Relaxed structures: Ti3Al

In Ti3Al, a fraction x of the Ti atoms was replaced by Mg. Every composition used one cell of 8 atoms with 6 of these sites, and the atoms and the lattice relaxed.

Ti3Al (Fmmm), relaxed in r2SCAN (our DFT code):
{"group": "Fmmm", "cell": {"a": 5.598, "b": 5.599, "c": 8.492}, "sites": [["Al", "4b", 0, 0, 0.5], ["Ti", "4a", 0, 0, 0], ["Ti", "8f", 0.25, 0.25, 0.25]]}

Ti3Al (Fmmm), relaxed in PBEsol (our DFT code):
{"group": "Fmmm", "cell": {"a": 5.558, "b": 5.559, "c": 8.375}, "sites": [["Al", "4b", 0, 0, 0.5], ["Ti", "4a", 0, 0, 0], ["Ti", "8f", 0.25, 0.25, 0.25]]}

Ti3Al (started in Fmmm), relaxed in rev-vdW-DF2 (VASP):
{"group": "I4/mmm", "cell": {"a": 3.947, "c": 8.417}, "sites": [["Al", "2b", 0, 0, 0.5], ["Ti", "2a", 0, 0, 0], ["Ti", "4d", 0, 0.5, 0.25]]}

Ti3Al (Fmmm), relaxed in rMS-RPBEl (VASP):
{"group": "Fmmm", "cell": {"a": 5.632, "b": 5.638, "c": 8.491}, "sites": [["Al", "4b", 0, 0, 0.5], ["Ti", "4a", 0, 0, 0], ["Ti", "8f", 0.25, 0.25, 0.25]]}

Ti3Al (Fmmm), relaxed in HSE06 (our DFT code):
{"group": "Fmmm", "cell": {"a": 5.577, "b": 5.578, "c": 8.521}, "sites": [["Al", "4b", 0, 0, 0.5], ["Ti", "4a", 0, 0, 0], ["Ti", "8f", 0.25, 0.25, 0.25]]}

Ti3Al (started in Fmmm), relaxed in LDA (CP2K):
{"group": "I4/mmm", "cell": {"a": 3.882, "c": 8.278}, "sites": [["Al", "2b", 0, 0, 0.5], ["Ti", "2a", 0, 0, 0], ["Ti", "4d", 0, 0.5, 0.25]]}

MgTi5Al2 (Cmmm), relaxed in PBEsol (our DFT code):
{"group": "Cmmm", "cell": {"a": 5.701, "b": 8.253, "c": 5.652}, "sites": [["Al", "2b", 0, 0.5, 0], ["Al", "2d", 0, 0, 0.5], ["Mg", "2a", 0, 0, 0], ["Ti", "2c", 0, 0.5, 0.5], ["Ti", "8m", 0.25, 0.25, 0.2614]]}

MgTi5Al2 (Cmmm), relaxed in LDA (CP2K):
{"group": "Cmmm", "cell": {"a": 5.639, "b": 8.175, "c": 5.582}, "sites": [["Al", "2b", 0, 0.5, 0], ["Al", "2d", 0, 0, 0.5], ["Mg", "2a", 0, 0, 0], ["Ti", "2c", 0, 0.5, 0.5], ["Ti", "8m", 0.25, 0.25, 0.262]]}

Mg2TiAl (F222), spin-polarized, relaxed in r2SCAN (our DFT code):
{"group": "F222", "cell": {"a": 5.961, "b": 5.963, "c": 8.632}, "sites": [["Al", "4b", 0, 0, 0.5], ["Mg", "4a", 0, 0, 0], ["Mg", "4d", 0.25, 0.25, 0.75], ["Ti", "4c", 0.25, 0.25, 0.25]]}

Mg2TiAl (started in F222), spin-polarized, relaxed in PBEsol (our DFT code) (doubtful: it relaxed to a cell whose proportions differ from the given one's by over 8%):
{"group": "I-4m2", "cell": {"a": 4.282, "c": 8.028}, "sites": [["Al", "2b", 0, 0, 0.5], ["Mg", "2a", 0, 0, 0], ["Mg", "2d", 0, 0.5, 0.75], ["Ti", "2c", 0, 0.5, 0.25]]}

Mg2TiAl (started in F222), spin-polarized, relaxed in rev-vdW-DF2 (VASP) (doubtful: it relaxed to a cell whose proportions differ from the given one's by over 8%):
{"group": "I-4m2", "cell": {"a": 4.284, "c": 8.107}, "sites": [["Al", "2b", 0, 0, 0.5], ["Mg", "2a", 0, 0, 0], ["Mg", "2d", 0, 0.5, 0.75], ["Ti", "2c", 0, 0.5, 0.25]]}

Mg2TiAl (F222), spin-polarized, relaxed in HSE06 (our DFT code):
{"group": "F222", "cell": {"a": 5.965, "b": 5.978, "c": 8.669}, "sites": [["Al", "4b", 0, 0, 0.5], ["Mg", "4a", 0, 0, 0], ["Mg", "4c", 0.25, 0.25, 0.25], ["Ti", "4d", 0.25, 0.25, 0.75]]}

Mg2TiAl (started in F222), spin-polarized, relaxed in LDA (CP2K) (doubtful: it relaxed to a cell whose proportions differ from the given one's by over 8%):
{"group": "I-4m2", "cell": {"a": 4.248, "c": 8.005}, "sites": [["Al", "2b", 0, 0, 0.5], ["Mg", "2a", 0, 0, 0], ["Mg", "2d", 0, 0.5, 0.75], ["Ti", "2c", 0, 0.5, 0.25]]}

Mg5TiAl2 (C222), spin-polarized, relaxed in PBEsol (our DFT code):
{"group": "C222", "cell": {"a": 6.058, "b": 8.444, "c": 6.102}, "sites": [["Al", "4k", 0.25, 0.25, 0.2727], ["Mg", "2a", 0, 0, 0], ["Mg", "2b", 0, 0.5, 0], ["Mg", "2c", 0, 0.5, 0.5], ["Mg", "4k", 0.25, 0.25, 0.7468], ["Ti", "2d", 0, 0, 0.5]]}

Mg5TiAl2 (C222), spin-polarized, relaxed in LDA (CP2K) (doubtful):
{"group": "C222", "cell": {"a": 6.007, "b": 8.424, "c": 6.076}, "sites": [["Al", "4k", 0.25, 0.25, 0.2757], ["Mg", "2a", 0, 0, 0], ["Mg", "2b", 0, 0.5, 0], ["Mg", "2c", 0, 0.5, 0.5], ["Mg", "4k", 0.25, 0.25, 0.7491], ["Ti", "2d", 0, 0, 0.5]]}

Mg3Al (Fmmm), relaxed in PBEsol (our DFT code):
{"group": "Fmmm", "cell": {"a": 6.18, "b": 6.208, "c": 8.619}, "sites": [["Al", "4b", 0, 0, 0.5], ["Mg", "4a", 0, 0, 0], ["Mg", "8f", 0.25, 0.25, 0.25]]}

Mg3Al (Fmmm), relaxed in rev-vdW-DF2 (VASP):
{"group": "Fmmm", "cell": {"a": 6.196, "b": 6.222, "c": 8.656}, "sites": [["Al", "4b", 0, 0, 0.5], ["Mg", "4a", 0, 0, 0], ["Mg", "8f", 0.25, 0.25, 0.25]]}

Mg3Al (Fmmm), relaxed in rMS-RPBEl (VASP):
{"group": "Fmmm", "cell": {"a": 6.262, "b": 6.299, "c": 8.73}, "sites": [["Al", "4b", 0, 0, 0.5], ["Mg", "4a", 0, 0, 0], ["Mg", "8f", 0.25, 0.25, 0.25]]}

Mg3Al (Fmmm), relaxed in HSE06 (our DFT code):
{"group": "Fmmm", "cell": {"a": 6.22, "b": 6.221, "c": 8.676}, "sites": [["Al", "4b", 0, 0, 0.5], ["Mg", "4a", 0, 0, 0], ["Mg", "8f", 0.25, 0.25, 0.25]]}

Mg3Al (Fmmm), relaxed in LDA (CP2K):
{"group": "Fmmm", "cell": {"a": 6.159, "b": 6.178, "c": 8.627}, "sites": [["Al", "4b", 0, 0, 0.5], ["Mg", "4a", 0, 0, 0], ["Mg", "8f", 0.25, 0.25, 0.25]]}
